Li2InGaS3Se (P1)

Li2InGaS3Se was derived from Ag2In2S3Se (C2) by replacing Ag by Li, then replacing 50% of the In by Ga in an ordered pattern.

How was it computed?
Structure relaxed by r2SCAN in our DFT code. Also run on that structure: the hybrid HSE06 (VASP). Relaxed separately: PBEsol (our DFT code).

Computing times, on virtual CPUs of a shared AMD EPYC server
Method | k-points | One run
r2SCAN (our DFT code) | 5×5×5 | 1.7 min on 1 CPU
PBEsol (our DFT code) | 5×5×5 | 62 s on 1 CPU
r2SCAN+D3(BJ)-ATM (our DFT code) | 5×5×5 | 47 s on 1 CPU
mTASK (VASP) | 5×5×5 | not given
HSE06 (VASP) | 3×3×3 | not given
RS-DDH (our DFT code) | 3×3×3 | 57 s on 1 CPU
HSE06+BSE (VASP) | 5×5×5 | not given
One run is the wall time to compute the 8-atom cell from scratch, at fixed geometry with those k-points, plus any analysis of its bands, orbitals and charges, which differs between methods. One run of RS-DDH (our DFT code) leaves out the run for its permittivity. The time of a method with +BSE in its name includes its semilocal bands and screening, but not the run whose gap it borrows.

The formation energy's elemental references include the S8 molecule.

Where are the atoms?
data_Li2InGaS3Se
_symmetry_space_group_name_H-M 'P1'
_symmetry_Int_Tables_number 1
_cell_length_a 5.681
_cell_length_b 5.744
_cell_length_c 6.752
_cell_angle_alpha 65.26
_cell_angle_beta 65.25
_cell_angle_gamma 89.97
loop_
_atom_site_label
_atom_site_fract_x
_atom_site_fract_y
_atom_site_fract_z
S1 0.762 0.49 0.9876
S2 0.992 0.2568 0.5125
S3 0.5251 0.7313 0.5117
Se1 0.2667 0.0231 0.9882
Li1 0.1331 0.8687 0.7376
Li2 0.8683 0.129 0.2644
Ga1 0.6448 0.3815 0.7467
In1 0.3906 0.6197 0.2513

What does the calculation predict?
Band gap (eV): r2SCAN gives 2.87, HSE06 gives 3.44, PBEsol gives 2.31
Formation energy (eV/atom): r2SCAN gives −1.147, PBEsol gives −0.965
Volume per atom (Å³): r2SCAN gives 22.20, PBEsol gives 21.83
Mean static permittivity: r2SCAN gives 7.7, PBEsol gives 8.3
Bulk modulus (GPa): PBEsol gives 41

In r2SCAN the gap is direct; the valence edge is mainly S p and Se p. Excitons were added by the Bethe-Salpeter equation (HSE06+BSE, in VASP), on r2SCAN bands moved rigidly to the gap of HSE06. The equation's k-mesh and limited bands can put its refractive index 5% off, or 10% near the absorption edge. HSE06's gap is often 1 to 3 eV too narrow in a wide-gap crystal, and about 1 eV in a thin film, which puts the excitons too low by as much, and an index up to 15% too high. In HSE06+BSE, the mean refractive index at 589 nm is 2.53.

What is known of its stability?
At 0 K, r2SCAN finds no imaginary vibration at the zone centre.